Relaxed structures: Ta3B4

In Ta3B4, one B atom in 20 (9-fold site) was replaced by C, N or F. All runs used one cell of 35 atoms, in which the atoms and the lattice relaxed.

C substituting for B (9-fold site) in Ta3B4 (Immm), 1 in 20, relaxed in r2SCAN:
35
Lattice="-6.2504 3.2863 0 -3.1239 -6.5701 0 -4.6871 -1.6419 6.9943" pbc="T T T"
Ta -6.251 -3.277 0.001
Ta -3.126 -3.285 0
Ta -6.248 0.002 0
Ta -3.124 -0.007 0.001
B -4.694 -4.927 0.893
B -7.812 -1.637 0.899
B -4.687 -1.642 0.899
B -1.563 -1.647 0.899
B -4.68 1.643 0.893
B -6.249 -4.927 1.872
B -9.375 -1.641 1.867
B -6.25 -1.64 1.869
B -3.124 -1.644 1.869
B -6.25 1.644 1.867
Ta -4.685 -6.568 2.588
Ta -7.813 -3.286 2.588
Ta -4.688 -3.284 2.589
Ta -7.812 0.001 2.594
Ta -4.686 0 2.589
Ta -9.387 -4.934 4.41
Ta -6.249 -4.927 4.405
Ta -9.361 -1.634 4.41
Ta -6.257 -1.636 4.411
Ta -9.367 1.639 4.411
B -7.818 -6.571 5.123
B -10.936 -3.278 5.127
B -7.813 -3.289 5.127
B -4.68 -3.283 5.123
C -7.812 0.001 5.116
B -9.386 -6.57 6.091
B -12.502 -3.279 6.097
B -9.374 -3.284 6.096
B -6.246 -3.288 6.097
B -9.362 0.002 6.091
Ta -4.687 -1.642 6.993

C substituting for B (9-fold site) in Ta3B4 (Immm), 1 in 20, relaxed in PBEsol:
35
Lattice="-6.2305 3.2704 0 -3.1137 -6.538 0 -4.6721 -1.6338 6.9766" pbc="T T T"
Ta -3.116 -3.27 0
Ta -6.228 0.003 0
B -4.678 -4.903 0.893
B -7.787 -1.629 0.898
B -4.672 -1.634 0.898
B -1.558 -1.638 0.898
B -4.666 1.635 0.893
B -6.229 -4.903 1.869
B -9.345 -1.633 1.863
B -6.23 -1.632 1.864
B -3.114 -1.635 1.864
B -6.23 1.636 1.863
Ta -4.67 -6.536 2.584
Ta -7.788 -3.27 2.584
Ta -4.673 -3.267 2.585
Ta -7.787 0.001 2.591
Ta -4.671 0 2.585
Ta -9.359 -4.912 4.398
Ta -6.229 -4.903 4.391
Ta -9.33 -1.623 4.398
Ta -6.239 -1.626 4.398
Ta -9.335 1.629 4.398
B -7.791 -6.539 5.11
B -10.901 -3.261 5.114
B -7.788 -3.274 5.114
B -4.667 -3.267 5.11
C -7.787 0.001 5.102
B -9.358 -6.537 6.075
B -12.462 -3.264 6.08
B -9.344 -3.268 6.08
B -6.227 -3.271 6.08
B -9.331 0.002 6.075
Ta -10.903 -4.898 6.976
Ta -7.786 -1.637 6.976
Ta -4.672 -1.634 6.975

N substituting for B (9-fold site) in Ta3B4 (Immm), 1 in 20, relaxed in r2SCAN:
35
Lattice="-6.2579 3.2558 0 -3.1301 -6.5138 0 -4.694 -1.629 7.1334" pbc="T T T"
Ta -9.388 -3.258 0.032
Ta -6.258 -3.272 0.054
Ta -3.13 0.014 0.054
B -7.83 -1.669 0.89
B -4.694 -1.629 0.934
B -1.558 -1.589 0.89
B -4.683 -4.877 0.97
B -4.705 1.619 0.97
B -6.259 -4.886 1.934
B -9.386 -1.633 1.916
B -6.261 -1.643 1.878
B -3.127 -1.615 1.878
B -6.26 1.63 1.916
Ta -7.823 -0.001 2.442
Ta -4.686 -6.498 2.676
Ta -7.832 -3.274 2.676
Ta -4.705 -3.246 2.679
Ta -4.683 -0.012 2.679
N -7.823 -0.001 4.382
Ta -9.439 -4.962 4.545
Ta -6.259 -4.886 4.524
Ta -9.337 -1.554 4.545
Ta -6.312 -1.557 4.545
Ta -9.334 1.555 4.545
B -7.824 -6.526 5.287
B -10.943 -3.291 5.271
B -7.833 -3.225 5.271
B -4.694 -3.246 5.287
B -12.506 -3.278 6.225
B -9.388 -3.258 6.23
B -6.27 -3.238 6.225
B -9.342 -6.519 6.332
B -9.434 0.003 6.332
Ta -7.837 -4.877 7.126
Ta -10.939 -1.639 7.126

N substituting for B (9-fold site) in Ta3B4 (Immm), 1 in 20, relaxed in PBEsol:
35
Lattice="-6.2345 3.2407 0 -3.1182 -6.4831 0 -4.6764 -1.6212 7.1129" pbc="T T T"
Ta -9.353 -3.242 0.031
Ta -6.234 -3.256 0.053
Ta -3.119 0.014 0.053
B -7.8 -1.66 0.89
B -4.676 -1.621 0.932
B -1.553 -1.582 0.89
B -4.666 -4.855 0.967
B -4.687 1.612 0.967
B -6.235 -4.863 1.93
B -9.351 -1.625 1.909
B -6.236 -1.636 1.874
B -3.116 -1.607 1.874
B -6.236 1.624 1.909
Ta -7.794 -0.001 2.443
Ta -4.669 -6.47 2.669
Ta -7.802 -3.256 2.669
Ta -4.685 -3.231 2.672
Ta -4.667 -0.011 2.672
N -7.794 -0.001 4.389
Ta -9.405 -4.939 4.529
Ta -6.235 -4.863 4.507
Ta -6.29 -1.55 4.529
Ta -9.3 -1.545 4.529
Ta -9.297 1.548 4.529
B -7.793 -6.496 5.269
B -10.901 -3.269 5.254
B -7.804 -3.215 5.254
B -4.678 -3.23 5.269
B -12.458 -3.261 6.206
B -9.353 -3.242 6.212
B -6.247 -3.224 6.206
B -9.31 -6.488 6.31
B -9.395 0.003 6.31
Ta -7.806 -4.855 7.106
Ta -10.899 -1.63 7.106

F substituting for B (9-fold site) in Ta3B4 (Immm), 1 in 20, relaxed in r2SCAN:
35
Lattice="-6.31 3.2751 0 -3.1568 -6.5536 0 -4.7334 -1.6392 7.0725" pbc="T T T"
Ta -9.467 -3.278 0.038
Ta -6.308 -3.298 0.031
Ta -3.164 -3.268 0.011
Ta -6.302 -0.01 0.011
Ta -3.159 0.019 0.031
B -4.728 -4.915 0.943
B -7.896 -1.664 0.898
B -4.733 -1.639 0.929
B -1.571 -1.615 0.898
B -4.739 1.637 0.943
B -6.312 -4.916 1.903
B -9.473 -1.65 1.91
B -6.3 -1.659 1.879
B -3.166 -1.619 1.879
B -6.304 1.647 1.91
Ta -7.888 -0.002 2.423
Ta -4.734 -6.558 2.659
Ta -7.89 -3.274 2.659
Ta -4.733 -3.276 2.664
Ta -4.734 -0.002 2.664
F -7.888 -0.002 4.407
Ta -9.412 -4.875 4.493
Ta -6.312 -4.916 4.506
Ta -9.521 -1.682 4.493
Ta -6.258 -1.673 4.497
Ta -9.519 1.67 4.497
B -7.913 -6.549 5.221
B -11.044 -3.334 5.215
B -4.71 -3.283 5.221
B -7.889 -3.223 5.215
B -9.402 -6.557 6.244
B -12.616 -3.289 6.181
B -9.467 -3.278 6.191
B -6.318 -3.268 6.181
B -9.531 0 6.244

F substituting for B (9-fold site) in Ta3B4 (Immm), 1 in 20, relaxed in PBEsol:
35
Lattice="-6.2866 3.2606 0 -3.1449 -6.5242 0 -4.7157 -1.6318 7.0526" pbc="T T T"
Ta -9.431 -3.264 0.038
Ta -6.284 -3.282 0.03
Ta -3.151 -3.254 0.012
Ta -6.281 -0.01 0.012
Ta -3.147 0.018 0.03
B -4.71 -4.893 0.941
B -7.865 -1.657 0.899
B -4.716 -1.632 0.926
B -1.566 -1.607 0.899
B -4.721 1.629 0.941
B -6.288 -4.894 1.898
B -6.278 -1.651 1.873
B -9.437 -1.642 1.903
B -3.154 -1.613 1.873
B -6.281 1.639 1.903
Ta -7.859 -0.002 2.43
Ta -4.716 -6.527 2.651
Ta -7.86 -3.26 2.651
Ta -4.716 -3.262 2.656
Ta -4.716 -0.002 2.656
F -7.859 -0.002 4.417
Ta -9.379 -4.855 4.476
Ta -6.288 -4.894 4.489
Ta -9.484 -1.672 4.476
Ta -6.236 -1.664 4.48
Ta -9.482 1.661 4.48
B -7.879 -6.52 5.204
B -11.002 -3.314 5.198
B -4.697 -3.268 5.204
B -7.861 -3.213 5.198
B -9.367 -6.527 6.224
B -12.568 -3.273 6.162
B -9.431 -3.264 6.172
B -6.295 -3.254 6.162
B -9.496 0 6.224

F substituting for B (9-fold site) in Ta3B4 (Immm), 1 in 20, relaxed in r2SCAN+D3(BJ):
35
Lattice="-6.2867 3.2615 0 -3.1452 -6.5264 0 -4.7159 -1.6325 7.0478" pbc="T T T"
Ta -9.432 -3.265 0.038
Ta -6.284 -3.284 0.03
Ta -3.153 -3.255 0.011
Ta -6.279 -0.01 0.011
Ta -3.148 0.019 0.03
B -4.71 -4.895 0.94
B -7.867 -1.657 0.895
B -4.716 -1.632 0.925
B -1.565 -1.608 0.895
B -4.722 1.63 0.94
B -6.289 -4.896 1.898
B -6.277 -1.652 1.873
B -9.438 -1.643 1.903
B -3.155 -1.613 1.873
B -6.281 1.64 1.903
Ta -7.859 -0.002 2.417
Ta -4.716 -6.53 2.65
Ta -7.861 -3.261 2.65
Ta -4.716 -3.263 2.655
Ta -4.716 -0.002 2.655
F -7.859 -0.002 4.398
Ta -9.38 -4.857 4.476
Ta -6.289 -4.896 4.488
Ta -9.484 -1.673 4.476
Ta -6.237 -1.664 4.48
Ta -9.482 1.661 4.48
B -7.883 -6.522 5.203
B -11.003 -3.319 5.196
B -4.694 -3.269 5.203
B -7.86 -3.211 5.196
B -9.369 -6.53 6.222
B -12.569 -3.276 6.159
B -9.432 -3.265 6.169
B -6.294 -3.254 6.159
B -9.495 0 6.222
